Computed properties of Ru7Co (Im-3m)

The starting structure is that of Fe7Co (Im-3m), with Fe replaced by Ru.

Structure relaxed by PBEsol in the program VASP. Also run on that structure: PBE+D2 (Quantum ESPRESSO). Relaxed separately: the machine-learned potential PET-OMat-S.

Computing times, on virtual CPUs of a shared server
Method | k-points | One run
PBEsol (VASP) | 8×8×8 | not given
PBE+D2 (Quantum ESPRESSO) | 8×8×8 | 9.1 min on 4 CPUs
PET-OMat-S | n/a | under 1 s on 1 CPU
One run is the wall time to compute the 8-atom cell from scratch, at fixed geometry with those k-points, plus any analysis of its bands, orbitals and charges, which differs between methods.

A machine-learned potential finds that this structure, once disturbed, distorts and gains at least 529 meV per atom. The density of states is a broadened average over interpolated bands, and can be 20% or more from the value at the Fermi level itself. The spins were started parallel, and another order may lie lower. The k-mesh alone can make changes of about 3% in the density of states, so its trend here is hardly resolved.

The crystal is cubic (Im-3m). Its primitive cell in JSON:
{"lattice_angstrom": [[-2.9933, 2.9933, 2.9933], [2.9933, -2.9933, 2.9933], [2.9933, 2.9933, -2.9933]], "species": ["Co", "Ru", "Ru", "Ru", "Ru", "Ru", "Ru", "Ru"], "fractional": [[0.0, 0.0, 0.0], [0.0, 0.5, 0.5], [0.5, 0.5, 0.0], [0.5, 0.0, 0.5], [0.0, 0.0, 0.5], [0.0, 0.5, 0.0], [0.5, 0.0, 0.0], [0.5, 0.5, 0.5]]}

At 0 K, PET-OMat-S finds it unstable against strain. In PBEsol it is unstable against its elements.

Formation energy (eV/atom): PBEsol gives 0.614, PET-OMat-S gives 0.584
Spin moment per atom (μB): PBEsol gives 0.45, PBE+D2 gives 0.00
Volume per atom (Å³): PBEsol gives 13.41, PET-OMat-S gives 13.95
Density of states at E_F (states/eV per atom): PBEsol gives 1.88, PBE+D2 gives 2.19

It has no band gap in PBEsol, and the states at the Fermi level are mainly Ru d. In Quantum ESPRESSO, PBEsol converged to another spin state.